Relaxed structures: In2Al2PSb3

In In2Al2PSb3, every Al atom was replaced by B or Ga. Each began in the structure of In2Al2PSb3, and the atoms and the lattice relaxed within its symmetry.

In2Al2PSb3 (P-4m2), relaxed in PBEsol (VASP):
{"group": "P-4m2", "cell": {"a": 4.368, "c": 12.377}, "sites": [["Al", "2g", 0, 0.5, 0.8754], ["In", "2g", 0, 0.5, 0.387], ["P", "1c", 0.5, 0.5, 0.5], ["Sb", "1b", 0.5, 0.5, 0], ["Sb", "2e", 0, 0, 0.2474]]}

In2Al2PSb3 (P-4m2), relaxed in N12 (VASP):
{"group": "P-4m2", "cell": {"a": 4.342, "c": 12.322}, "sites": [["Al", "2g", 0, 0.5, 0.8761], ["In", "2g", 0, 0.5, 0.3868], ["P", "1c", 0.5, 0.5, 0.5], ["Sb", "1b", 0.5, 0.5, 0], ["Sb", "2e", 0, 0, 0.2458]]}

In2Al2PSb3 (P-4m2), relaxed in r2SCANh (VASP):
{"group": "P-4m2", "cell": {"a": 4.369, "c": 12.398}, "sites": [["Al", "2g", 0, 0.5, 0.8757], ["In", "2g", 0, 0.5, 0.3865], ["P", "1c", 0.5, 0.5, 0.5], ["Sb", "1b", 0.5, 0.5, 0], ["Sb", "2e", 0, 0, 0.2467]]}

In2B2PSb3 (P-4m2), relaxed in PBEsol (VASP):
{"group": "P-4m2", "cell": {"a": 3.98, "c": 11.793}, "sites": [["B", "2g", 0, 0.5, 0.8954], ["In", "2g", 0, 0.5, 0.3698], ["P", "1c", 0.5, 0.5, 0.5], ["Sb", "1b", 0.5, 0.5, 0], ["Sb", "2e", 0, 0, 0.2086]]}

In2B2PSb3 (P-4m2), relaxed in N12 (VASP):
{"group": "P-4m2", "cell": {"a": 3.965, "c": 11.759}, "sites": [["B", "2g", 0, 0.5, 0.8952], ["In", "2g", 0, 0.5, 0.3704], ["P", "1c", 0.5, 0.5, 0.5], ["Sb", "1b", 0.5, 0.5, 0], ["Sb", "2e", 0, 0, 0.2088]]}

In2Ga2PSb3 (P-4m2), relaxed in PBEsol (VASP):
{"group": "P-4m2", "cell": {"a": 4.349, "c": 12.341}, "sites": [["Ga", "2g", 0, 0.5, 0.8767], ["In", "2g", 0, 0.5, 0.3861], ["P", "1c", 0.5, 0.5, 0.5], ["Sb", "1b", 0.5, 0.5, 0], ["Sb", "2e", 0, 0, 0.2453]]}

In2Ga2PSb3 (P-4m2), relaxed in N12 (VASP):
{"group": "P-4m2", "cell": {"a": 4.345, "c": 12.334}, "sites": [["Ga", "2g", 0, 0.5, 0.8763], ["In", "2g", 0, 0.5, 0.3868], ["P", "1c", 0.5, 0.5, 0.5], ["Sb", "1b", 0.5, 0.5, 0], ["Sb", "2e", 0, 0, 0.246]]}

In2Ga2PSb3 (P-4m2), relaxed in r2SCANh (VASP):
{"group": "P-4m2", "cell": {"a": 4.351, "c": 12.357}, "sites": [["Ga", "2g", 0, 0.5, 0.8771], ["In", "2g", 0, 0.5, 0.3855], ["P", "1c", 0.5, 0.5, 0.5], ["Sb", "1b", 0.5, 0.5, 0], ["Sb", "2e", 0, 0, 0.2449]]}

In2Ga2PSb3 (P-4m2), held on the lattice of In2Al2PSb3, relaxed in r2SCAN (VASP):
{"group": "P-4m2", "cell": {"a": 4.386, "c": 12.411}, "sites": [["Ga", "2g", 0, 0.5, 0.8768], ["In", "2g", 0, 0.5, 0.3858], ["P", "1c", 0.5, 0.5, 0.5], ["Sb", "1b", 0.5, 0.5, 0], ["Sb", "2e", 0, 0, 0.2451]]}

In2Ga2PSb3 (P-4m2), held on the lattice of In2Al2PSb3, relaxed in PBEsol (VASP):
{"group": "P-4m2", "cell": {"a": 4.372, "c": 12.354}, "sites": [["Ga", "2g", 0, 0.5, 0.8767], ["In", "2g", 0, 0.5, 0.3861], ["P", "1c", 0.5, 0.5, 0.5], ["Sb", "1b", 0.5, 0.5, 0], ["Sb", "2e", 0, 0, 0.2454]]}

In2Ga2PSb3 (P-4m2), held on the lattice of In2Al2PSb3, relaxed in N12 (VASP):
{"group": "P-4m2", "cell": {"a": 4.346, "c": 12.303}, "sites": [["Ga", "2g", 0, 0.5, 0.8763], ["In", "2g", 0, 0.5, 0.3869], ["P", "1c", 0.5, 0.5, 0.5], ["Sb", "1b", 0.5, 0.5, 0], ["Sb", "2e", 0, 0, 0.246]]}
